Computed properties of CrTi2NbN4 (I-4m2)

The starting structure is that of TiN (Fm-3m), with 1/4 of the Ti replaced by Cr and 1/4 of the Ti replaced by Nb in one ordered arrangement.

How was it computed?
We optimised the atoms and lattice with plane-wave r2SCAN in VASP, keeping the symmetry. For comparison we relaxed it with PBEsol (VASP) and the machine-learned potential PET-OMat-S.

Computing times, on virtual CPUs of a shared Intel Xeon server
Method | k-points | One run
r2SCAN (VASP) | 12×12×12 | not given
r2SCAN (GPAW) | 12×12×12 | 19 min on 8 CPUs
PBEsol (VASP) | 12×12×12 | not given
TM (VASP) | 12×12×12 | not given
HSE06 (VASP) | 7×7×7 | not given
RPA@PBEsol (VASP) | n/a | not given
PET-OMat-S | n/a | under 1 s on 1 CPU
PBEsol+DMFT (w2dynamics) | 12×12×12 | not given
One run is the wall time to compute the 8-atom cell from scratch, at fixed geometry with those k-points, plus any analysis of its bands, orbitals and charges, which differs between methods. The RPA's time for a cell covers about twenty starts of its program, on the primitive cell and several k-meshes, which count as one run. DMFT's k-points and times are for primitive cells, which can have fewer atoms, and one run covers its bands and all the iterations of its loop.

r2SCAN tends to overstate a metal's moments. The density of states is a broadened average over interpolated bands, and can be 20% or more from the value at the Fermi level itself. Bulk CrTi2NbN4 was computed with parallel spins. At its relaxed geometry under PBEsol, one antiparallel start ends about 140 meV per magnetic atom higher, and no other order was tried. That test may not hold for r2SCAN, which finds much larger moments.

Where are the atoms?
The crystal is tetragonal (I-4m2). Its primitive cell in fractional coordinates:
a, b, c = 5.236, 5.236, 5.236 Å; α, β, γ = 131.75°, 131.75°, 70.63°
N 0.2558 0.2558 0
N 0.0051 0.5051 0.5
N 0.7442 0.7442 0
N 0.4949 0.9949 0.5
Ti 0 0 0
Ti 0.25 0.75 0.5
Cr 0.5 0.5 0
Nb 0.75 0.25 0.5

What is known of its stability?
At 0 K, PET-OMat-S finds it unstable, with imaginary vibration at the zone centre (down to 46i cm⁻¹). The RPA's numerical error is about 5 meV per atom in a crystal with a clear gap and 15 in one without (40 in a magnetic metal), or at times three times that, so it doesn't resolve smaller differences. Its formation energies count from magnetic elements whose own energies can be 0.1 to 0.2 eV per atom off. In RPA@PBEsol (VASP), at the r2SCAN geometry and so with some strain energy, this crystal's formation energy from the elements is −1.235 eV/atom.

What does the calculation predict?
Property | r2SCAN | PBEsol | PET-OMat-S
Formation energy (eV/atom) | −1.472 | −1.415 | −1.208
Spin moment per atom (μB) | 0.37 | 0.30 | n/a
Volume per atom (Å³) | 9.78 | 9.47 | 9.87
Density of states at E_F (states/eV per atom) | 0.39 | 0.50 | n/a

It has no band gap in r2SCAN, and the states at the Fermi level are mainly Ti d and Cr d. Dynamical mean-field theory (PBEsol+DMFT in w2dynamics; U = 5.7 eV and J = 0.7 eV on Cr d; U = 3.1 eV and J = 0.48 eV on Nb d; U = 4.6 eV and J = 0.57 eV on Ti d; a static U of 6 eV on N p) describes the paramagnet at 600 K. Such results depend on U and J, and some true Mott insulators stay metals. The paramagnet is a bad metal, in which d electrons of Cr scatter too strongly to form quasiparticles, so it has no mass enhancement. It has unscreened d moments of up to 2.5 μB.